Relaxed structures: Fe2Co

Films of Fe2Co were cut with (10-10) or (11-20) faces. Each has the bulk's composition, and bare surfaces. Indices refer to the conventional cell of the ordered crystal (P-3m1). On the cubic axes of the simpler crystal in which Fe and Co aren't told apart, (10-10) is of the type {211} and (11-20) is of the type {110}. The in-plane lattice was held at the bulk's, and all atoms relaxed.

Fe2Co (P-3m1), spin-polarized, relaxed in r2SCAN:
{"group": "P-3m1", "cell": {"a": 4.009, "c": 4.922}, "sites": [["Co", "2d", "1/3", "2/3", 0.6669], ["Fe", "1a", 0, 0, 0], ["Fe", "1b", 0, 0, 0.5], ["Fe", "2d", "1/3", "2/3", 0.1673]]}

The (10-10) surface of Fe2Co (P-3m1), 10.3 Å film, spin-polarized, relaxed in r2SCAN:
18
Lattice="4.009 0 0 0 4.9217 0 0 0 22.1572" pbc="T T F"
Fe 0 0.923 6.483
Co 0 3.353 6.586
Fe 2.005 4.901 7.532
Fe 2.005 2.428 7.579
Co 0 1.634 8.761
Fe 0 4.101 8.768
Fe 2.005 0.818 9.915
Co 2.005 3.279 9.919
Fe 0 0 11.079
Fe 0 2.461 11.079
Co 2.005 1.643 12.238
Fe 2.005 4.104 12.242
Fe 0 0.821 13.39
Co 0 3.287 13.396
Fe 2.005 0.021 14.626
Fe 2.005 2.494 14.578
Co 0 1.569 15.571
Fe 0 3.998 15.674

The (11-20) surface of Fe2Co (P-3m1), 7.9 Å film, spin-polarized, relaxed in r2SCAN:
24
Lattice="4.9217 0 0 0 6.9438 0 0 0 18.9478" pbc="T T F"
Fe 0 3.472 6.375
Fe 4.096 1.131 6.48
Co 1.642 1.165 6.542
Fe 2.461 3.472 6.5
Fe 0.826 5.813 6.48
Co 3.28 5.778 6.542
Fe 0 0 8.466
Fe 2.461 0 8.47
Fe 0.822 2.318 8.455
Co 3.292 2.316 8.466
Co 1.63 4.628 8.466
Fe 4.1 4.626 8.455
Co 1.63 1.156 10.482
Fe 4.1 1.154 10.493
Fe 0 3.472 10.482
Fe 2.461 3.472 10.478
Fe 0.822 5.79 10.493
Co 3.292 5.788 10.482
Fe 2.461 0 12.447
Co 3.28 2.306 12.406
Co 1.642 4.637 12.406
Fe 0.826 2.341 12.468
Fe 4.096 4.603 12.468
Fe 0 0 12.573

The (11-20) surface of Fe2Co (P-3m1), 7.9 Å film, spin-polarized, relaxed in PBEsol:
24
Lattice="4.8547 0 0 0 6.8679 0 0 0 18.9478" pbc="T T F"
Fe 4.041 1.125 6.505
Fe 0 3.434 6.497
Fe 2.427 3.434 6.522
Fe 0.813 5.742 6.505
Co 1.615 1.149 6.595
Co 3.24 5.719 6.595
Fe 0 0 8.474
Fe 2.427 0 8.484
Fe 0.806 2.294 8.473
Co 3.241 2.289 8.475
Co 1.614 4.579 8.475
Fe 4.049 4.574 8.473
Co 1.614 1.145 10.473
Fe 4.049 1.14 10.474
Fe 0 3.434 10.474
Fe 2.427 3.434 10.463
Fe 0.806 5.728 10.474
Co 3.241 5.723 10.473
Fe 2.427 0 12.426
Fe 0.813 2.309 12.443
Co 3.24 2.285 12.353
Co 1.615 4.583 12.353
Fe 4.041 4.559 12.443
Fe 0 0 12.451
